Relaxed structures: Ga2Se2Te

Biaxial strain was applied to Ga2Se2Te in the (100) plane. Positive strain is tensile. The atoms and the rest of the lattice relaxed, so that the only stress is the imposed one.

Ga2Se2Te (I41md), relaxed in MS2 (GPAW):
{"group": "I4_1md", "cell": {"a": 7.325, "c": 10.808}, "sites": [["Ga", "8b", 0, 0.2253, 0.7498], ["Se", "8b", 0, 0.2512, 0.9742], ["Te", "4a", 0, 0, 0.3525]]}

Ga2Se2Te (I41md), relaxed in MS-PBEl (VASP):
{"group": "I4_1md", "cell": {"a": 7.416, "c": 10.969}, "sites": [["Ga", "8b", 0, 0.2212, 0.7496], ["Se", "8b", 0, 0.2522, 0.9718], ["Te", "4a", 0, 0, 0.3576]]}

Ga2Se2Te (I41md), -1% biaxial strain in the (100) plane, relaxed in HSE06 (VASP):
{"group": "Imm2", "cell": {"a": 7.276, "b": 7.381, "c": 10.774}, "sites": [["Ga", "4c", 0.2255, 0, 0.9997], ["Ga", "4d", 0, 0.2749, 0.7504], ["Se", "4c", 0.2483, 0.5, 0.7237], ["Se", "4d", 0, 0.2471, 0.9742], ["Te", "2a", 0, 0, 0.6041], ["Te", "2b", 0, 0.5, 0.3508]]}

Ga2Se2Te (I41md), -1% biaxial strain in the (100) plane, relaxed in PBEsol (GPAW):
{"group": "Imm2", "cell": {"a": 7.193, "b": 7.299, "c": 10.616}, "sites": [["Ga", "4c", 0.2258, 0, 0.9991], ["Ga", "4d", 0, 0.2747, 0.7499], ["Se", "4c", 0.2455, 0, 0.2272], ["Se", "4d", 0, 0.2534, 0.9778], ["Te", "2a", 0, 0, 0.5982], ["Te", "2b", 0, 0.5, 0.3445]]}

Ga2Se2Te (I41md), -1% biaxial strain in the (100) plane, relaxed in MS2 (GPAW):
{"group": "Imm2", "cell": {"a": 7.252, "b": 7.357, "c": 10.699}, "sites": [["Ga", "4c", 0.2256, 0, 0.9992], ["Ga", "4d", 0, 0.2749, 0.7499], ["Se", "4c", 0.2499, 0, 0.2253], ["Se", "4d", 0, 0.2491, 0.9759], ["Te", "2a", 0, 0, 0.6019], ["Te", "2b", 0, 0.5, 0.3484]]}

Ga2Se2Te (I41md), -1% biaxial strain in the (100) plane, relaxed in MS-PBEl (VASP):
{"group": "Imm2", "cell": {"a": 7.342, "b": 7.449, "c": 10.861}, "sites": [["Ga", "4c", 0.2261, 0, 0.9983], ["Ga", "4d", 0, 0.2779, 0.751], ["Se", "4c", 0.248, 0.5, 0.7225], ["Se", "4d", 0, 0.246, 0.9742], ["Te", "2a", 0, 0, 0.608], ["Te", "2b", 0, 0.5, 0.3507]]}

Ga2Se2Te (I41md), -0.5% biaxial strain in the (100) plane, relaxed in HSE06 (VASP):
{"group": "Imm2", "cell": {"a": 7.312, "b": 7.366, "c": 10.828}, "sites": [["Ga", "4c", 0.2254, 0, 0], ["Ga", "4d", 0, 0.2749, 0.7503], ["Se", "4c", 0.2476, 0.5, 0.7231], ["Se", "4d", 0, 0.247, 0.9734], ["Te", "2a", 0, 0, 0.6044], ["Te", "2b", 0, 0.5, 0.3528]]}

Ga2Se2Te (I41md), -0.5% biaxial strain in the (100) plane, relaxed in PBEsol (GPAW):
{"group": "Imm2", "cell": {"a": 7.229, "b": 7.282, "c": 10.67}, "sites": [["Ga", "4c", 0.2257, 0, 0.9994], ["Ga", "4d", 0, 0.2746, 0.7498], ["Se", "4c", 0.2461, 0, 0.2266], ["Se", "4d", 0, 0.2533, 0.977], ["Te", "2a", 0, 0, 0.5985], ["Te", "2b", 0, 0.5, 0.3466]]}

Ga2Se2Te (I41md), -0.5% biaxial strain in the (100) plane, relaxed in r2SCAN (VASP):
{"group": "Imm2", "cell": {"a": 7.302, "b": 7.349, "c": 10.763}, "sites": [["Ga", "4c", 0.2252, 0, 0.9999], ["Ga", "4d", 0, 0.2749, 0.7501], ["Se", "4c", 0.2488, 0.5, 0.7242], ["Se", "4d", 0, 0.2483, 0.9744], ["Te", "2a", 0, 0, 0.6024], ["Te", "2b", 0, 0.5, 0.3511]]}

Ga2Se2Te (I41md), -0.5% biaxial strain in the (100) plane, relaxed in MS2 (GPAW):
{"group": "Imm2", "cell": {"a": 7.289, "b": 7.341, "c": 10.753}, "sites": [["Ga", "4c", 0.2255, 0, 0.9995], ["Ga", "4d", 0, 0.2748, 0.7499], ["Se", "4c", 0.2495, 0.5, 0.7247], ["Se", "4d", 0, 0.249, 0.975], ["Te", "2a", 0, 0, 0.6022], ["Te", "2b", 0, 0.5, 0.3504]]}

Ga2Se2Te (I41md), -0.5% biaxial strain in the (100) plane, relaxed in MS-PBEl (VASP):
{"group": "Imm2", "cell": {"a": 7.379, "b": 7.437, "c": 10.916}, "sites": [["Ga", "4c", 0.2252, 0, 0.9986], ["Ga", "4d", 0, 0.2782, 0.7507], ["Se", "4c", 0.2475, 0.5, 0.722], ["Se", "4d", 0, 0.2461, 0.9733], ["Te", "2a", 0, 0, 0.6084], ["Te", "2b", 0, 0.5, 0.3532]]}

Ga2Se2Te (I41md), +0.5% biaxial strain in the (100) plane, relaxed in HSE06 (VASP):
{"group": "Imm2", "cell": {"a": 7.336, "b": 7.386, "c": 10.937}, "sites": [["Ga", "4c", 0.2253, 0.5, 0.7497], ["Ga", "4d", 0, 0.2251, 0.9995], ["Se", "4c", 0.2468, 0, 0.0282], ["Se", "4d", 0, 0.2537, 0.778], ["Te", "2a", 0, 0, 0.3949], ["Te", "2b", 0, 0.5, 0.1434]]}

Ga2Se2Te (I41md), +0.5% biaxial strain in the (100) plane, relaxed in PBEsol (GPAW):
{"group": "Imm2", "cell": {"a": 7.25, "b": 7.302, "c": 10.777}, "sites": [["Ga", "4c", 0.2256, 0.5, 0.7503], ["Ga", "4d", 0, 0.2253, 0.9999], ["Se", "4c", 0.2469, 0.5, 0.5248], ["Se", "4d", 0, 0.2475, 0.7745], ["Te", "2a", 0, 0, 0.401], ["Te", "2b", 0, 0.5, 0.1491]]}

Ga2Se2Te (I41md), +0.5% biaxial strain in the (100) plane, relaxed in r2SCAN (VASP):
{"group": "Imm2", "cell": {"a": 7.323, "b": 7.375, "c": 10.871}, "sites": [["Ga", "4c", 0.2252, 0.5, 0.7499], ["Ga", "4d", 0, 0.225, 0.9996], ["Se", "4c", 0.2481, 0, 0.0272], ["Se", "4d", 0, 0.2525, 0.777], ["Te", "2a", 0, 0, 0.3967], ["Te", "2b", 0, 0.5, 0.1452]]}

Ga2Se2Te (I41md), +0.5% biaxial strain in the (100) plane, relaxed in MS2 (GPAW):
{"group": "Imm2", "cell": {"a": 7.31, "b": 7.362, "c": 10.861}, "sites": [["Ga", "4c", 0.2254, 0.5, 0.7502], ["Ga", "4d", 0, 0.2252, 0.9999], ["Se", "4c", 0.2487, 0, 0.0267], ["Se", "4d", 0, 0.2518, 0.7764], ["Te", "2a", 0, 0, 0.3972], ["Te", "2b", 0, 0.5, 0.1456]]}

Ga2Se2Te (I41md), +0.5% biaxial strain in the (100) plane, relaxed in MS-PBEl (VASP):
{"group": "Imm2", "cell": {"a": 7.402, "b": 7.453, "c": 11.026}, "sites": [["Ga", "4c", 0.2212, 0.5, 0.7503], ["Ga", "4d", 0, 0.2216, 0.0005], ["Se", "4c", 0.2474, 0, 0.0287], ["Se", "4d", 0, 0.253, 0.7788], ["Te", "2a", 0, 0, 0.3917], ["Te", "2b", 0, 0.5, 0.141]]}

Ga2Se2Te (I41md), +1% biaxial strain in the (100) plane, relaxed in HSE06 (VASP):
{"group": "Imm2", "cell": {"a": 7.325, "b": 7.423, "c": 10.992}, "sites": [["Ga", "4c", 0.2253, 0.5, 0.7498], ["Ga", "4d", 0, 0.225, 0.9993], ["Se", "4c", 0.2467, 0, 0.029], ["Se", "4d", 0, 0.2544, 0.7786], ["Te", "2a", 0, 0, 0.3944], ["Te", "2b", 0, 0.5, 0.1416]]}

Ga2Se2Te (I41md), +1% biaxial strain in the (100) plane, relaxed in PBEsol (GPAW):
{"group": "Imm2", "cell": {"a": 7.235, "b": 7.338, "c": 10.83}, "sites": [["Ga", "4c", 0.2257, 0.5, 0.7504], ["Ga", "4d", 0, 0.2251, 0.9996], ["Se", "4c", 0.247, 0.5, 0.5257], ["Se", "4d", 0, 0.2482, 0.7751], ["Te", "2a", 0, 0, 0.4007], ["Te", "2b", 0, 0.5, 0.147]]}

Ga2Se2Te (I41md), +1% biaxial strain in the (100) plane, relaxed in r2SCAN (VASP):
{"group": "Imm2", "cell": {"a": 7.309, "b": 7.412, "c": 10.925}, "sites": [["Ga", "4c", 0.2253, 0.5, 0.7499], ["Ga", "4d", 0, 0.2248, 0.9993], ["Se", "4c", 0.248, 0, 0.028], ["Se", "4d", 0, 0.2532, 0.7775], ["Te", "2a", 0, 0, 0.3963], ["Te", "2b", 0, 0.5, 0.1433]]}

Ga2Se2Te (I41md), +1% biaxial strain in the (100) plane, relaxed in MS2 (GPAW):
{"group": "Imm2", "cell": {"a": 7.295, "b": 7.398, "c": 10.915}, "sites": [["Ga", "4c", 0.2254, 0.5, 0.7503], ["Ga", "4d", 0, 0.225, 0.9996], ["Se", "4c", 0.2485, 0, 0.0275], ["Se", "4d", 0, 0.2525, 0.7769], ["Te", "2a", 0, 0, 0.3969], ["Te", "2b", 0, 0.5, 0.1435]]}

Ga2Se2Te (I41md), +1% biaxial strain in the (100) plane, relaxed in MS-PBEl (VASP):
{"group": "Imm2", "cell": {"a": 7.405, "b": 7.49, "c": 11.08}, "sites": [["Ga", "4c", 0.2233, 0.5, 0.7511], ["Ga", "4d", 0, 0.2222, 0.9994], ["Se", "4c", 0.2463, 0, 0.0299], ["Se", "4d", 0, 0.2547, 0.7787], ["Te", "2a", 0, 0, 0.3926], ["Te", "2b", 0, 0.5, 0.1385]]}

Ga2Se2Te (I41md), +1% biaxial strain in the (100) plane, other dimensions held, relaxed in HSE06 (VASP):
{"group": "Imm2", "cell": {"a": 7.349, "b": 7.423, "c": 10.992}, "sites": [["Ga", "4c", 0.2252, 0.5, 0.7498], ["Ga", "4d", 0, 0.225, 0.9994], ["Se", "4c", 0.2461, 0, 0.029], ["Se", "4d", 0, 0.2548, 0.7787], ["Te", "2a", 0, 0, 0.3939], ["Te", "2b", 0, 0.5, 0.1417]]}

Ga2Se2Te (I41md), +1% biaxial strain in the (100) plane, other dimensions held, relaxed in PBEsol (GPAW):
{"group": "Imm2", "cell": {"a": 7.265, "b": 7.338, "c": 10.83}, "sites": [["Ga", "4c", 0.2255, 0.5, 0.7504], ["Ga", "4d", 0, 0.2251, 0.9998], ["Se", "4c", 0.2478, 0.5, 0.5257], ["Se", "4d", 0, 0.2486, 0.7752], ["Te", "2a", 0, 0, 0.3998], ["Te", "2b", 0, 0.5, 0.1473]]}

Ga2Se2Te (I41md), +1% biaxial strain in the (100) plane, other dimensions held, relaxed in r2SCAN (VASP):
{"group": "Imm2", "cell": {"a": 7.339, "b": 7.412, "c": 10.925}, "sites": [["Ga", "4c", 0.2251, 0.5, 0.75], ["Ga", "4d", 0, 0.2248, 0.9995], ["Se", "4c", 0.2473, 0, 0.028], ["Se", "4d", 0, 0.2536, 0.7776], ["Te", "2a", 0, 0, 0.3957], ["Te", "2b", 0, 0.5, 0.1434]]}

Ga2Se2Te (I41md), +1% biaxial strain in the (100) plane, other dimensions held, relaxed in MS2 (GPAW):
{"group": "Imm2", "cell": {"a": 7.325, "b": 7.398, "c": 10.915}, "sites": [["Ga", "4c", 0.2253, 0.5, 0.7503], ["Ga", "4d", 0, 0.225, 0.9998], ["Se", "4c", 0.2479, 0, 0.0275], ["Se", "4d", 0, 0.2529, 0.7771], ["Te", "2a", 0, 0, 0.3961], ["Te", "2b", 0, 0.5, 0.1438]]}

Ga2Se2Te (I41md), +1% biaxial strain in the (100) plane, other dimensions held, relaxed in MS-PBEl (VASP):
{"group": "Imm2", "cell": {"a": 7.416, "b": 7.49, "c": 11.08}, "sites": [["Ga", "4c", 0.2217, 0.5, 0.7499], ["Ga", "4d", 0, 0.2223, 0.0008], ["Se", "4c", 0.2463, 0, 0.0291], ["Se", "4d", 0, 0.2545, 0.7796], ["Te", "2a", 0, 0, 0.3904], ["Te", "2b", 0, 0.5, 0.14]]}
